Relaxed structures: Y3SnC

In Y3SnC, one Sn atom in 8 was replaced by Cd or In. All runs used one cell of 40 atoms, in which the atoms and the lattice relaxed.

Y3SnC (Pm-3m), relaxed in optPBE-vdW (VASP):
{"group": "Pm-3m", "cell": {"a": 4.896}, "sites": [["C", "1b", 0.5, 0.5, 0.5], ["Sn", "1a", 0, 0, 0], ["Y", "3c", 0, 0.5, 0.5]]}

Cd substituting for Sn in Y3SnC (Pm-3m), 1 in 8, relaxed in r2SCAN (our DFT code):
{"group": "Pm-3m", "cell": {"a": 9.783}, "sites": [["C", "8g", 0.2505, 0.2505, 0.2505], ["Cd", "1a", 0, 0, 0], ["Sn", "1b", 0.5, 0.5, 0.5], ["Sn", "3c", 0, 0.5, 0.5], ["Sn", "3d", 0, 0, 0.5], ["Y", "12i", 0, 0.249, 0.249], ["Y", "12j", 0.2496, 0.2496, 0.5]]}

Cd substituting for Sn in Y3SnC (Pm-3m), 1 in 8, relaxed in PBEsol (our DFT code):
{"group": "Pm-3m", "cell": {"a": 9.677}, "sites": [["C", "8g", 0.2504, 0.2504, 0.2504], ["Cd", "1a", 0, 0, 0], ["Sn", "1b", 0.5, 0.5, 0.5], ["Sn", "3c", 0, 0.5, 0.5], ["Sn", "3d", 0, 0, 0.5], ["Y", "12i", 0, 0.2492, 0.2492], ["Y", "12j", 0.2495, 0.2495, 0.5]]}

Cd substituting for Sn in Y3SnC (Pm-3m), 1 in 8, relaxed in optPBE-vdW (VASP):
{"group": "Pm-3m", "cell": {"a": 9.799}, "sites": [["C", "8g", 0.2504, 0.2504, 0.2504], ["Cd", "1a", 0, 0, 0], ["Sn", "1b", 0.5, 0.5, 0.5], ["Sn", "3c", 0, 0.5, 0.5], ["Sn", "3d", 0, 0, 0.5], ["Y", "12i", 0, 0.2491, 0.2491], ["Y", "12j", 0.2496, 0.2496, 0.5]]}

In substituting for Sn in Y3SnC (Pm-3m), 1 in 8, relaxed in r2SCAN (our DFT code):
{"group": "Pm-3m", "cell": {"a": 9.781}, "sites": [["C", "8g", 0.2503, 0.2503, 0.2503], ["In", "1a", 0, 0, 0], ["Sn", "1b", 0.5, 0.5, 0.5], ["Sn", "3c", 0, 0.5, 0.5], ["Sn", "3d", 0, 0, 0.5], ["Y", "12i", 0, 0.2496, 0.2496], ["Y", "12j", 0.2498, 0.2498, 0.5]]}

In substituting for Sn in Y3SnC (Pm-3m), 1 in 8, relaxed in PBEsol (our DFT code):
{"group": "Pm-3m", "cell": {"a": 9.675}, "sites": [["C", "8g", 0.2502, 0.2502, 0.2502], ["In", "1a", 0, 0, 0], ["Sn", "1b", 0.5, 0.5, 0.5], ["Sn", "3c", 0, 0.5, 0.5], ["Sn", "3d", 0, 0, 0.5], ["Y", "12i", 0, 0.2498, 0.2498], ["Y", "12j", 0.2498, 0.2498, 0.5]]}

In substituting for Sn in Y3SnC (Pm-3m), 1 in 8, relaxed in optPBE-vdW (VASP):
{"group": "Pm-3m", "cell": {"a": 9.796}, "sites": [["C", "8g", 0.2503, 0.2503, 0.2503], ["In", "1a", 0, 0, 0], ["Sn", "1b", 0.5, 0.5, 0.5], ["Sn", "3c", 0, 0.5, 0.5], ["Sn", "3d", 0, 0, 0.5], ["Y", "12i", 0, 0.2497, 0.2497], ["Y", "12j", 0.2498, 0.2498, 0.5]]}
